Relaxed structures: MgIrZn2O6

Hydrostatic pressure was applied to MgIrZn2O6. The atoms and the lattice relaxed at each pressure.

MgIrZn2O6 (R3), relaxed in PBEsol (VASP):
{"group": "R3", "cell": {"a": 5.17, "c": 13.551}, "sites": [["Ir", "3a", 0, 0, 0.505], ["Mg", "3a", 0, 0, 0.0002], ["O", "9b", 0.0171, 0.7107, 0.5918], ["O", "9b", 0.0352, 0.3353, 0.0956], ["Zn", "3a", 0, 0, 0.2198], ["Zn", "3a", 0, 0, 0.722]]}

MgIrZn2O6 (R3), at 5 GPa, relaxed in r2SCAN (VASP):
{"group": "R3", "cell": {"a": 5.132, "c": 13.411}, "sites": [["Ir", "3a", 0, 0, 0.4952], ["Mg", "3a", 0, 0, 0.9997], ["O", "9b", 0.0346, 0.3345, 0.5714], ["O", "9b", 0.0432, 0.6855, 0.0741], ["Zn", "3a", 0, 0, 0.2789], ["Zn", "3a", 0, 0, 0.7805]]}

MgIrZn2O6 (R3), at 5 GPa, relaxed in PBEsol (VASP):
{"group": "R3", "cell": {"a": 5.133, "c": 13.361}, "sites": [["Ir", "3a", 0, 0, 0.5048], ["Mg", "3a", 0, 0, 0.0002], ["O", "9b", 0.0182, 0.71, 0.5923], ["O", "9b", 0.0343, 0.3335, 0.0952], ["Zn", "3a", 0, 0, 0.22], ["Zn", "3a", 0, 0, 0.7219]]}

MgIrZn2O6 (R3), at 10 GPa, relaxed in r2SCAN (VASP):
{"group": "R3", "cell": {"a": 5.1, "c": 13.251}, "sites": [["Ir", "3a", 0, 0, 0.4953], ["Mg", "3a", 0, 0, 0.9998], ["O", "9b", 0.0354, 0.3361, 0.5717], ["O", "9b", 0.0426, 0.6862, 0.0737], ["Zn", "3a", 0, 0, 0.2788], ["Zn", "3a", 0, 0, 0.7805]]}

MgIrZn2O6 (R3), at 10 GPa, relaxed in PBEsol (VASP):
{"group": "R3", "cell": {"a": 5.102, "c": 13.187}, "sites": [["Ir", "3a", 0, 0, 0.5046], ["Mg", "3a", 0, 0, 0.0001], ["O", "9b", 0.0014, 0.3683, 0.7614], ["O", "9b", 0.0191, 0.7094, 0.5926], ["Zn", "3a", 0, 0, 0.2204], ["Zn", "3a", 0, 0, 0.7222]]}

MgIrZn2O6 (R3), at 15 GPa, relaxed in r2SCAN (VASP) (doubtful):
{"group": "R3", "cell": {"a": 5.072, "c": 13.105}, "sites": [["Ir", "3a", 0, 0, 0.5045], ["Mg", "3a", 0, 0, 0.0002], ["O", "9b", 0.0041, 0.3693, 0.7614], ["O", "9b", 0.0202, 0.7087, 0.5932], ["Zn", "3a", 0, 0, 0.2196], ["Zn", "3a", 0, 0, 0.7213]]}

MgIrZn2O6 (R3), at 15 GPa, relaxed in PBEsol (VASP):
{"group": "R3", "cell": {"a": 5.075, "c": 13.024}, "sites": [["Ir", "3a", 0, 0, 0.4957], ["Mg", "3a", 0, 0, 0], ["O", "9b", 0.0356, 0.336, 0.5724], ["O", "9b", 0.0422, 0.6865, 0.0738], ["Zn", "3a", 0, 0, 0.2774], ["Zn", "3a", 0, 0, 0.779]]}
